Relaxed structures: AlN

In AlN, every N atom was replaced by P, As or Sb. Each began in the structure of AlN, and the atoms and the lattice relaxed within its symmetry.

AlSb (P63mc), relaxed in PBEsol (VASP):
{"group": "P6_3mc", "cell": {"a": 4.349, "c": 7.162}, "sites": [["Al", "2b", "1/3", "2/3", 0.003], ["Sb", "2b", "1/3", "2/3", 0.377]]}

AlSb (P63mc), relaxed in TPSS (VASP):
{"group": "P6_3mc", "cell": {"a": 4.379, "c": 7.203}, "sites": [["Al", "2b", "1/3", "2/3", 0.0029], ["Sb", "2b", "1/3", "2/3", 0.3771]]}
